In6AlN3As4 (R3m)

In6AlN3As4 was modelled from In6AlP3As4 (R3m; itself made from InAs by substitution) by replacing P by N.

r2SCAN: meta-GGA DFT (VASP), gave the structure
PBEsol: plane-wave DFT (VASP), relaxed for itself
mBEEF: meta-GGA DFT (VASP), relaxed for itself

Computing times, on virtual CPUs of a shared Intel Xeon server
Method | k-points | One run
r2SCAN (VASP) | 8×8×8 | 3.2 min on 16 CPUs
PBEsol (VASP) | 8×8×8 | 3 min on 8 CPUs
mBEEF (VASP) | 8×8×8 | 3.5 min on 16 CPUs
One run is the wall time to compute the 14-atom cell from scratch, at fixed geometry with those k-points, plus any analysis of its bands, orbitals and charges, which differs between methods.

A machine-learned potential finds that this structure, once disturbed, distorts and gains at least 188 meV per atom. mBEEF is a meta-GGA that was fitted to molecules, solids and adsorption together. The density of states is a broadened average over interpolated bands, and can be 20% or more from the value at the Fermi level itself.

The crystal is trigonal (R3m). Its primitive cell in POSCAR format:
In6AlN3As4
1.0
-3.5752 0 0
1.7876 -3.0962 0
1.7876 1.0321 22.223
Al N As In
1 3 4 6
Direct
0.862 0.931 0.793
0.5591 0.2796 0.8387
0.1634 0.5817 0.745
0.4179 0.7089 0.1268
0.9894 0.9947 0.9841
0.7331 0.8666 0.5997
0.2899 0.145 0.4349
0.8467 0.4234 0.2701
0.2671 0.6335 0.9006
0.457 0.2285 0.6855
0.0127 0.5063 0.519
0.5672 0.7836 0.3508
0.1228 0.0614 0.1842
0.7117 0.3558 0.0675

Property | r2SCAN | PBEsol | mBEEF
Formation energy (eV/atom) | 0.114 | 0.140 | 0.214
Volume per atom (Å³) | 17.57 | 17.36 | 17.41
Density of states within 0.4 eV of E_F (states/eV per atom) | 0.30 | 0.34 | 0.31

It has no band gap in r2SCAN. The machine-learned potential MACE-MPA-0 has no result, as it relaxes the crystal to another structure.

In r2SCAN it is unstable against its elements.